Relaxed structures: LiLa2AuO2Se2

In LiLa2AuO2Se2, one Li atom in 4 was replaced by Mg, Co or Cd. All runs used one cell of 32 atoms, in which the atoms and the lattice relaxed.

Mg substituting for Li in LiLa2AuO2Se2 (P-4m2), 1 in 4, relaxed in PBEsol (VASP):
{"group": "I-4m2", "cell": {"a": 8.18, "c": 18.129}, "sites": [["Au", "8g", 0.2474, 0.2474, 0.5], ["La", "8i", 0, 0.2481, 0.6843], ["La", "8i", 0, 0.2517, 0.1834], ["Li", "2b", 0, 0, 0.5], ["Li", "4f", 0, 0.5, 0.0013], ["Mg", "2a", 0, 0, 0], ["O", "2c", 0, 0.5, 0.25], ["O", "2d", 0, 0.5, 0.75], ["O", "4e", 0, 0, 0.2494], ["O", "8h", 0.2495, 0.2505, 0.25], ["Se", "8i", 0, 0.2498, 0.9047], ["Se", "8i", 0, 0.2498, 0.4059]]}

Mg substituting for Li in LiLa2AuO2Se2 (P-4m2), 1 in 4, relaxed in r2SCAN (VASP):
{"group": "I-4m2", "cell": {"a": 8.253, "c": 18.481}, "sites": [["Au", "8g", 0.2456, 0.2456, 0.5], ["La", "8i", 0, 0.2483, 0.6851], ["La", "8i", 0, 0.2514, 0.1847], ["Li", "2b", 0, 0, 0.5], ["Li", "4f", 0, 0.5, 0.0019], ["Mg", "2a", 0, 0, 0], ["O", "2c", 0, 0.5, 0.25], ["O", "2d", 0, 0.5, 0.75], ["O", "4e", 0, 0, 0.2498], ["O", "8h", 0.2497, 0.2503, 0.25], ["Se", "8i", 0, 0.2473, 0.9062], ["Se", "8i", 0, 0.2501, 0.4063]]}

Cd substituting for Li in LiLa2AuO2Se2 (P-4m2), 1 in 4, relaxed in PBEsol (VASP):
{"group": "I-4m2", "cell": {"a": 8.191, "c": 18.157}, "sites": [["Au", "8g", 0.2488, 0.2488, 0.5], ["Cd", "2a", 0, 0, 0], ["La", "8i", 0, 0.248, 0.6854], ["La", "8i", 0, 0.2515, 0.1829], ["Li", "2b", 0, 0, 0.5], ["Li", "4f", 0, 0.5, 0.5005], ["O", "2c", 0, 0.5, 0.25], ["O", "2d", 0, 0.5, 0.75], ["O", "4e", 0, 0, 0.248], ["O", "8h", 0.248, 0.252, 0.25], ["Se", "8i", 0, 0.2505, 0.4077], ["Se", "8i", 0, 0.2655, 0.9014]]}

Cd substituting for Li in LiLa2AuO2Se2 (P-4m2), 1 in 4, relaxed in r2SCAN (VASP):
{"group": "I-4m2", "cell": {"a": 8.259, "c": 18.564}, "sites": [["Au", "8g", 0.2494, 0.2494, 0.5], ["Cd", "2a", 0, 0, 0], ["La", "8i", 0, 0.2484, 0.6863], ["La", "8i", 0, 0.2515, 0.1842], ["Li", "2b", 0, 0, 0.5], ["Li", "4f", 0, 0.5, 0.5017], ["O", "2c", 0, 0.5, 0.25], ["O", "2d", 0, 0.5, 0.75], ["O", "4e", 0, 0, 0.2485], ["O", "8h", 0.248, 0.252, 0.25], ["Se", "8i", 0, 0.2511, 0.409], ["Se", "8i", 0, 0.2645, 0.9013]]}
